Tetragonal LiScFe2O4 from first principles

LiScFe2O4 was derived from NaScFe2O4 (P4/mmm; itself made from SrFeO2 by substitution) by replacing Na by Li.

We optimised the atoms and lattice with plane-wave PBE in VASP, keeping the symmetry. We then ran r2SCAN (VASP) on the result. For comparison we relaxed it with the machine-learned potential PET-OMat-S.

Computing times, on virtual CPUs of a shared server
Method | k-points | One run
PBE (VASP) | 9×9×6 | 2.7 min on 2 CPUs
r2SCAN (VASP) | 9×9×6 | 6.2 min on 2 CPUs
PET-OMat-S | n/a | under 1 s on 1 CPU
One run is the wall time to compute the 8-atom cell from scratch, at fixed geometry with those k-points, plus any analysis of its bands, orbitals and charges, which differs between methods.

A machine-learned potential finds that this structure, once disturbed, distorts and gains at least 136 meV per atom. The density of states is a broadened average over interpolated bands, and can be 20% or more from the value at the Fermi level itself. PBE often misses the gap of magnetic compounds like this one. Bulk LiScFe2O4 was computed with parallel spins. At its relaxed geometry under PBE, one antiparallel start ends about 450 meV per magnetic atom higher, and no other order was tried.

{"space_group": "P4/mmm (No. 123)", "abc_angstrom": [3.759, 3.759, 5.793], "angles": [90, 90, 90], "sites": [["O", "4i", 0, 0.5, 0.2381], ["Li", "1d", 0.5, 0.5, 0.5], ["Sc", "1c", 0.5, 0.5, 0], ["Fe", "2g", 0, 0, 0.2489]]}

At 0 K, PET-OMat-S finds it unstable against strain.

Property | Method and value
Formation energy (eV/atom) | PBE gives −1.829
Spin moment per atom (μB) | PBE gives 0.70, r2SCAN gives 0.84
Volume per atom (Å³) | PBE gives 10.23, PET-OMat-S gives 11.34
Density of states at E_F (states/eV per atom) | PBE gives 0.45, r2SCAN gives 0.27

It has no band gap in PBE, and the states at the Fermi level are mainly Fe d.